Crystal record: LiAgPdH2 (Cmcm)

LiAgPdH2 was built from Li2PdH2 (I4/mmm) by replacing 50% of the Li by Ag in an ordered pattern.

r2SCAN: meta-GGA DFT (VASP), gave the structure
PBE: plane-wave DFT (VASP), relaxed for itself
PET-MAD-S 1.6: machine-learned potential, relaxed for itself

Computing times, on virtual CPUs of a shared server
Method | k-points | One run
r2SCAN (VASP) | 7×7×7 | not given
r2SCAN (GPAW) | 7×7×7 | 3.3 min on 8 CPUs
PBE (VASP) | 7×7×7 | not given
TPSS (Quantum ESPRESSO) | 7×7×7 | not given
HSE06 (VASP) | 4×4×4 | not given
PET-MAD-S 1.6 | n/a | under 1 s on 1 CPU
One run is the wall time to compute the 10-atom cell from scratch, at fixed geometry with those k-points, plus any analysis of its bands, orbitals and charges, which differs between methods.

The density of states is a broadened average over interpolated bands, and can be 20% or more from the value at the Fermi level itself.

Property | r2SCAN | PBE | PET-MAD-S 1.6
Formation energy (eV/atom) | −0.203 | −0.178 | −0.190
Volume per atom (Å³) | 10.76 | 10.98 | 10.78
Bulk modulus (GPa) | n/a | n/a | 64
Density of states within 0.4 eV of E_F (states/eV per atom) | 0.10 | 0.12 | n/a

It has no band gap in r2SCAN.

At 0 K, PET-MAD-S 1.6 finds no imaginary vibration in a supercell of 80 atoms. Its r2SCAN energy of mixing from Li2PdH2 and Ag2PdH2 in the I4/mmm structure is −7 meV/atom.

data_LiAgPdH2
_symmetry_space_group_name_H-M 'Cmcm'
_symmetry_Int_Tables_number 63
_cell_length_a 4.498
_cell_length_b 10.65
_cell_length_c 4.492
_cell_angle_alpha 90
_cell_angle_beta 90
_cell_angle_gamma 90
loop_
_atom_site_label
_atom_site_fract_x
_atom_site_fract_y
_atom_site_fract_z
H1 0 0.094 0.75
H2 0 0.5889 0.25
Ag1 0 0.0894 0.25
Li1 0 0.3921 0.25
Pd1 0 0.7475 0.25